Relaxed structures: GaAl3N3As

A uniaxial stress strained GaAl3N3As along [100]. Positive strain is tensile. Indices refer to the conventional cell of the ordered crystal (Pm). The atoms and the rest of the lattice relaxed, so that the only stress is the imposed one.

GaAl3N3As (Pm), relaxed in AM05 (VASP):
{"group": "Pm", "cell": {"a": 5.379, "b": 3.308, "c": 5.917, "beta": 90.85}, "sites": [["Al", "1a", 0.4824, 0, 0.3312], ["Al", "1a", 0.9707, 0, 0.6157], ["Al", "1b", 0.9733, 0.5, 0.2139], ["As", "1b", 0.1298, 0.5, 0.8482], ["Ga", "1b", 0.5672, 0.5, 0.8287], ["N", "1a", 0.1153, 0, 0.3313], ["N", "1a", 0.6246, 0, 0.6388], ["N", "1b", 0.6167, 0.5, 0.1921]]}

GaAl3N3As (Pm), relaxed in r2SCAN+D4 (our DFT code):
{"group": "Pm", "cell": {"a": 5.352, "b": 3.312, "c": 5.873, "beta": 90.72}, "sites": [["Al", "1a", 0.4828, 0, 0.3317], ["Al", "1a", 0.9725, 0, 0.6178], ["Al", "1b", 0.9754, 0.5, 0.2123], ["As", "1b", 0.1277, 0.5, 0.8459], ["Ga", "1b", 0.5632, 0.5, 0.8294], ["N", "1a", 0.1148, 0, 0.3316], ["N", "1a", 0.6259, 0, 0.6395], ["N", "1b", 0.6176, 0.5, 0.1918]]}

GaAl3N3As (Pm), relaxed in MS-PBEl (VASP):
{"group": "Pm", "cell": {"a": 5.391, "b": 3.332, "c": 5.954, "beta": 90.7}, "sites": [["Al", "1a", 0.4837, 0, 0.3321], ["Al", "1a", 0.9716, 0, 0.6155], ["Al", "1b", 0.9749, 0.5, 0.2127], ["As", "1b", 0.1272, 0.5, 0.8463], ["Ga", "1b", 0.5633, 0.5, 0.8297], ["N", "1a", 0.1158, 0, 0.3313], ["N", "1a", 0.6256, 0, 0.6382], ["N", "1b", 0.6178, 0.5, 0.1942]]}

GaAl3N3As (Pm), relaxed in HSE06 (our DFT code):
{"group": "Pm", "cell": {"a": 5.366, "b": 3.323, "c": 5.878, "beta": 90.77}, "sites": [["Al", "1a", 0.4829, 0, 0.3319], ["Al", "1a", 0.9723, 0, 0.6177], ["Al", "1b", 0.9752, 0.5, 0.2127], ["As", "1b", 0.1276, 0.5, 0.8456], ["Ga", "1b", 0.5635, 0.5, 0.8292], ["N", "1a", 0.1146, 0, 0.3316], ["N", "1a", 0.6262, 0, 0.6402], ["N", "1b", 0.6177, 0.5, 0.1912]]}

GaAl3N3As (Pm), -0.8% uniaxial strain along [100], relaxed in r2SCAN (our DFT code):
{"group": "Pm", "cell": {"a": 5.326, "b": 3.326, "c": 5.908, "beta": 90.7}, "sites": [["Al", "1a", 0.4835, 0, 0.3317], ["Al", "1a", 0.9736, 0, 0.6176], ["Al", "1b", 0.9757, 0.5, 0.2127], ["As", "1b", 0.1263, 0.5, 0.8463], ["Ga", "1b", 0.5642, 0.5, 0.8284], ["N", "1a", 0.1144, 0, 0.3318], ["N", "1a", 0.6253, 0, 0.6389], ["N", "1b", 0.617, 0.5, 0.1925]]}

GaAl3N3As (Pm), -0.8% uniaxial strain along [100], relaxed in PBEsol (our DFT code):
{"group": "Pm", "cell": {"a": 5.337, "b": 3.31, "c": 5.929, "beta": 90.84}, "sites": [["Al", "1a", 0.4827, 0, 0.3311], ["Al", "1a", 0.9722, 0, 0.6158], ["Al", "1b", 0.9738, 0.5, 0.2139], ["As", "1b", 0.1286, 0.5, 0.8486], ["Ga", "1b", 0.5682, 0.5, 0.8288], ["N", "1a", 0.1148, 0, 0.3313], ["N", "1a", 0.6239, 0, 0.6383], ["N", "1b", 0.6159, 0.5, 0.1922]]}

GaAl3N3As (Pm), -0.8% uniaxial strain along [100], relaxed in r2SCAN+D4 (our DFT code):
{"group": "Pm", "cell": {"a": 5.308, "b": 3.316, "c": 5.889, "beta": 90.73}, "sites": [["Al", "1a", 0.4833, 0, 0.3315], ["Al", "1a", 0.9737, 0, 0.6176], ["Al", "1b", 0.9757, 0.5, 0.2128], ["As", "1b", 0.1265, 0.5, 0.8465], ["Ga", "1b", 0.565, 0.5, 0.8289], ["N", "1a", 0.1144, 0, 0.3315], ["N", "1a", 0.6248, 0, 0.6389], ["N", "1b", 0.6166, 0.5, 0.1923]]}

GaAl3N3As (Pm), -0.8% uniaxial strain along [100], relaxed in MS-PBEl (VASP):
{"group": "Pm", "cell": {"a": 5.348, "b": 3.338, "c": 5.968, "beta": 90.72}, "sites": [["Al", "1a", 0.4844, 0, 0.332], ["Al", "1a", 0.9729, 0, 0.6154], ["Al", "1b", 0.9755, 0.5, 0.2132], ["As", "1b", 0.1259, 0.5, 0.8467], ["Ga", "1b", 0.5639, 0.5, 0.8291], ["N", "1a", 0.1157, 0, 0.3313], ["N", "1a", 0.6247, 0, 0.6378], ["N", "1b", 0.6171, 0.5, 0.1945]]}

GaAl3N3As (Pm), -0.8% uniaxial strain along [100], relaxed in HSE06 (our DFT code):
{"group": "Pm", "cell": {"a": 5.323, "b": 3.326, "c": 5.896, "beta": 90.78}, "sites": [["Al", "1a", 0.4834, 0, 0.3317], ["Al", "1a", 0.9734, 0, 0.6174], ["Al", "1b", 0.9754, 0.5, 0.2132], ["As", "1b", 0.1265, 0.5, 0.8463], ["Ga", "1b", 0.5651, 0.5, 0.8286], ["N", "1a", 0.1143, 0, 0.3316], ["N", "1a", 0.6252, 0, 0.6396], ["N", "1b", 0.6167, 0.5, 0.1916]]}

GaAl3N3As (Pm), -0.8% uniaxial strain along [100], relaxed in LDA (CP2K):
{"group": "Pm", "cell": {"a": 5.294, "b": 3.284, "c": 5.877, "beta": 90.79}, "sites": [["Al", "1a", 0.4828, 0, 0.3313], ["Al", "1a", 0.9729, 0, 0.616], ["Al", "1b", 0.9741, 0.5, 0.2138], ["As", "1b", 0.1269, 0.5, 0.8479], ["Ga", "1b", 0.567, 0.5, 0.8291], ["N", "1a", 0.1146, 0, 0.3317], ["N", "1a", 0.6254, 0, 0.6377], ["N", "1b", 0.6164, 0.5, 0.1925]]}

GaAl3N3As (Pm), +0.8% uniaxial strain along [100], relaxed in r2SCAN (our DFT code):
{"group": "Pm", "cell": {"a": 5.412, "b": 3.318, "c": 5.879, "beta": 90.67}, "sites": [["Al", "1a", 0.4828, 0, 0.332], ["Al", "1a", 0.9714, 0, 0.6179], ["Al", "1b", 0.9752, 0.5, 0.2118], ["As", "1b", 0.1286, 0.5, 0.8453], ["Ga", "1b", 0.5612, 0.5, 0.8296], ["N", "1a", 0.1149, 0, 0.3319], ["N", "1a", 0.6272, 0, 0.6399], ["N", "1b", 0.6187, 0.5, 0.1915]]}

GaAl3N3As (Pm), +0.8% uniaxial strain along [100], relaxed in PBEsol (our DFT code):
{"group": "Pm", "cell": {"a": 5.423, "b": 3.3, "c": 5.901, "beta": 90.8}, "sites": [["Al", "1a", 0.4819, 0, 0.3314], ["Al", "1a", 0.9698, 0, 0.616], ["Al", "1b", 0.9732, 0.5, 0.213], ["As", "1b", 0.1308, 0.5, 0.8476], ["Ga", "1b", 0.5651, 0.5, 0.8299], ["N", "1a", 0.1156, 0, 0.3315], ["N", "1a", 0.6259, 0, 0.6392], ["N", "1b", 0.6178, 0.5, 0.1913]]}

GaAl3N3As (Pm), +0.8% uniaxial strain along [100], relaxed in r2SCAN+D4 (our DFT code):
{"group": "Pm", "cell": {"a": 5.393, "b": 3.308, "c": 5.86, "beta": 90.7}, "sites": [["Al", "1a", 0.4825, 0, 0.3319], ["Al", "1a", 0.9715, 0, 0.6179], ["Al", "1b", 0.9752, 0.5, 0.212], ["As", "1b", 0.1287, 0.5, 0.8455], ["Ga", "1b", 0.5618, 0.5, 0.8298], ["N", "1a", 0.1151, 0, 0.3316], ["N", "1a", 0.6268, 0, 0.64], ["N", "1b", 0.6185, 0.5, 0.1914]]}

GaAl3N3As (Pm), +0.8% uniaxial strain along [100], relaxed in MS-PBEl (VASP):
{"group": "Pm", "cell": {"a": 5.434, "b": 3.327, "c": 5.941, "beta": 90.68}, "sites": [["Al", "1a", 0.483, 0, 0.3323], ["Al", "1a", 0.9704, 0, 0.6155], ["Al", "1b", 0.9743, 0.5, 0.2123], ["As", "1b", 0.1286, 0.5, 0.8459], ["Ga", "1b", 0.5631, 0.5, 0.8303], ["N", "1a", 0.1158, 0, 0.3313], ["N", "1a", 0.6264, 0, 0.6385], ["N", "1b", 0.6185, 0.5, 0.1939]]}

GaAl3N3As (Pm), +0.8% uniaxial strain along [100], relaxed in HSE06 (our DFT code):
{"group": "Pm", "cell": {"a": 5.409, "b": 3.32, "c": 5.865, "beta": 90.75}, "sites": [["Al", "1a", 0.4826, 0, 0.3321], ["Al", "1a", 0.9713, 0, 0.6179], ["Al", "1b", 0.975, 0.5, 0.2123], ["As", "1b", 0.1286, 0.5, 0.8451], ["Ga", "1b", 0.5619, 0.5, 0.8295], ["N", "1a", 0.1148, 0, 0.3316], ["N", "1a", 0.6272, 0, 0.6407], ["N", "1b", 0.6185, 0.5, 0.1908]]}

GaAl3N3As (Pm), +0.8% uniaxial strain along [100], relaxed in LDA (CP2K):
{"group": "Pm", "cell": {"a": 5.379, "b": 3.276, "c": 5.849, "beta": 90.76}, "sites": [["Al", "1a", 0.4821, 0, 0.3316], ["Al", "1a", 0.9706, 0, 0.6162], ["Al", "1b", 0.9736, 0.5, 0.213], ["As", "1b", 0.129, 0.5, 0.8469], ["Ga", "1b", 0.5638, 0.5, 0.8301], ["N", "1a", 0.1153, 0, 0.3318], ["N", "1a", 0.6272, 0, 0.6388], ["N", "1b", 0.6183, 0.5, 0.1915]]}

GaAl3N3As (Pm), +1.6% uniaxial strain along [100], relaxed in r2SCAN (our DFT code):
{"group": "Pm", "cell": {"a": 5.454, "b": 3.314, "c": 5.867, "beta": 90.65}, "sites": [["Al", "1a", 0.4826, 0, 0.3322], ["Al", "1a", 0.9705, 0, 0.6181], ["Al", "1b", 0.975, 0.5, 0.2115], ["As", "1b", 0.1296, 0.5, 0.8448], ["Ga", "1b", 0.5597, 0.5, 0.83], ["N", "1a", 0.115, 0, 0.332], ["N", "1a", 0.6281, 0, 0.6404], ["N", "1b", 0.6195, 0.5, 0.1911]]}

GaAl3N3As (Pm), +1.6% uniaxial strain along [100], relaxed in PBEsol (our DFT code):
{"group": "Pm", "cell": {"a": 5.466, "b": 3.295, "c": 5.888, "beta": 90.79}, "sites": [["Al", "1a", 0.4817, 0, 0.3315], ["Al", "1a", 0.9687, 0, 0.6161], ["Al", "1b", 0.973, 0.5, 0.2127], ["As", "1b", 0.1318, 0.5, 0.8472], ["Ga", "1b", 0.5637, 0.5, 0.8303], ["N", "1a", 0.1158, 0, 0.3316], ["N", "1a", 0.6268, 0, 0.6397], ["N", "1b", 0.6186, 0.5, 0.1909]]}

GaAl3N3As (Pm), +1.6% uniaxial strain along [100], relaxed in AM05 (VASP):
{"group": "Pm", "cell": {"a": 5.465, "b": 3.296, "c": 5.892, "beta": 90.81}, "sites": [["Al", "1a", 0.4818, 0, 0.3315], ["Al", "1a", 0.9684, 0, 0.6157], ["Al", "1b", 0.9728, 0.5, 0.2132], ["As", "1b", 0.1319, 0.5, 0.8475], ["Ga", "1b", 0.5644, 0.5, 0.8298], ["N", "1a", 0.1159, 0, 0.3315], ["N", "1a", 0.6264, 0, 0.6396], ["N", "1b", 0.6185, 0.5, 0.1912]]}

GaAl3N3As (Pm), +1.6% uniaxial strain along [100], relaxed in r2SCAN+D4 (our DFT code):
{"group": "Pm", "cell": {"a": 5.436, "b": 3.304, "c": 5.847, "beta": 90.69}, "sites": [["Al", "1a", 0.4823, 0, 0.332], ["Al", "1a", 0.9705, 0, 0.6181], ["Al", "1b", 0.9749, 0.5, 0.2116], ["As", "1b", 0.1298, 0.5, 0.845], ["Ga", "1b", 0.5603, 0.5, 0.8302], ["N", "1a", 0.1152, 0, 0.3317], ["N", "1a", 0.6277, 0, 0.6404], ["N", "1b", 0.6192, 0.5, 0.191]]}

GaAl3N3As (Pm), +1.6% uniaxial strain along [100], relaxed in HSE06 (our DFT code):
{"group": "Pm", "cell": {"a": 5.452, "b": 3.316, "c": 5.851, "beta": 90.74}, "sites": [["Al", "1a", 0.4824, 0, 0.3323], ["Al", "1a", 0.9704, 0, 0.6181], ["Al", "1b", 0.9748, 0.5, 0.2118], ["As", "1b", 0.1296, 0.5, 0.8445], ["Ga", "1b", 0.5605, 0.5, 0.83], ["N", "1a", 0.1149, 0, 0.3317], ["N", "1a", 0.6281, 0, 0.6412], ["N", "1b", 0.6193, 0.5, 0.1904]]}

GaAl3N3As (Pm), +1.6% uniaxial strain along [100], relaxed in LDA (CP2K):
{"group": "Pm", "cell": {"a": 5.422, "b": 3.271, "c": 5.837, "beta": 90.74}, "sites": [["Al", "1a", 0.4819, 0, 0.3317], ["Al", "1a", 0.9695, 0, 0.6163], ["Al", "1b", 0.9734, 0.5, 0.2127], ["As", "1b", 0.13, 0.5, 0.8465], ["Ga", "1b", 0.5625, 0.5, 0.8305], ["N", "1a", 0.1155, 0, 0.3319], ["N", "1a", 0.6281, 0, 0.6392], ["N", "1b", 0.6192, 0.5, 0.1911]]}

GaAl3N3As (Pm), +1.6% uniaxial strain along [100], other dimensions held, relaxed in r2SCAN (our DFT code):
{"group": "Pm", "cell": {"a": 5.454, "b": 3.322, "c": 5.894, "beta": 90.7}, "sites": [["Al", "1a", 0.4831, 0, 0.3321], ["Al", "1a", 0.971, 0, 0.618], ["Al", "1b", 0.9751, 0.5, 0.2116], ["As", "1b", 0.1288, 0.5, 0.8452], ["Ga", "1b", 0.5595, 0.5, 0.8291], ["N", "1a", 0.1149, 0, 0.3324], ["N", "1a", 0.6282, 0, 0.64], ["N", "1b", 0.6195, 0.5, 0.1915]]}

GaAl3N3As (Pm), +1.6% uniaxial strain along [100], other dimensions held, relaxed in PBEsol (our DFT code):
{"group": "Pm", "cell": {"a": 5.466, "b": 3.305, "c": 5.915, "beta": 90.83}, "sites": [["Al", "1a", 0.4821, 0, 0.3315], ["Al", "1a", 0.9692, 0, 0.616], ["Al", "1b", 0.9731, 0.5, 0.2128], ["As", "1b", 0.1311, 0.5, 0.8475], ["Ga", "1b", 0.5635, 0.5, 0.8295], ["N", "1a", 0.1156, 0, 0.3319], ["N", "1a", 0.6268, 0, 0.6394], ["N", "1b", 0.6186, 0.5, 0.1913]]}

GaAl3N3As (Pm), +1.6% uniaxial strain along [100], other dimensions held, relaxed in r2SCAN+D4 (our DFT code):
{"group": "Pm", "cell": {"a": 5.436, "b": 3.312, "c": 5.874, "beta": 90.74}, "sites": [["Al", "1a", 0.4827, 0, 0.332], ["Al", "1a", 0.9709, 0, 0.618], ["Al", "1b", 0.975, 0.5, 0.2117], ["As", "1b", 0.1291, 0.5, 0.8453], ["Ga", "1b", 0.5602, 0.5, 0.8295], ["N", "1a", 0.1151, 0, 0.3321], ["N", "1a", 0.6278, 0, 0.6401], ["N", "1b", 0.6192, 0.5, 0.1912]]}

GaAl3N3As (Pm), +1.6% uniaxial strain along [100], other dimensions held, relaxed in HSE06 (our DFT code):
{"group": "Pm", "cell": {"a": 5.452, "b": 3.321, "c": 5.88, "beta": 90.79}, "sites": [["Al", "1a", 0.4829, 0, 0.3322], ["Al", "1a", 0.9708, 0, 0.618], ["Al", "1b", 0.9749, 0.5, 0.2119], ["As", "1b", 0.1289, 0.5, 0.845], ["Ga", "1b", 0.5603, 0.5, 0.8293], ["N", "1a", 0.1148, 0, 0.3322], ["N", "1a", 0.6281, 0, 0.6408], ["N", "1b", 0.6193, 0.5, 0.1906]]}

GaAl3N3As (Pm), +1.6% uniaxial strain along [100], other dimensions held, relaxed in LDA (CP2K):
{"group": "Pm", "cell": {"a": 5.422, "b": 3.281, "c": 5.861, "beta": 90.78}, "sites": [["Al", "1a", 0.4823, 0, 0.3317], ["Al", "1a", 0.9699, 0, 0.6162], ["Al", "1b", 0.9735, 0.5, 0.2128], ["As", "1b", 0.1295, 0.5, 0.8467], ["Ga", "1b", 0.5624, 0.5, 0.8299], ["N", "1a", 0.1153, 0, 0.3323], ["N", "1a", 0.6281, 0, 0.639], ["N", "1b", 0.6191, 0.5, 0.1914]]}
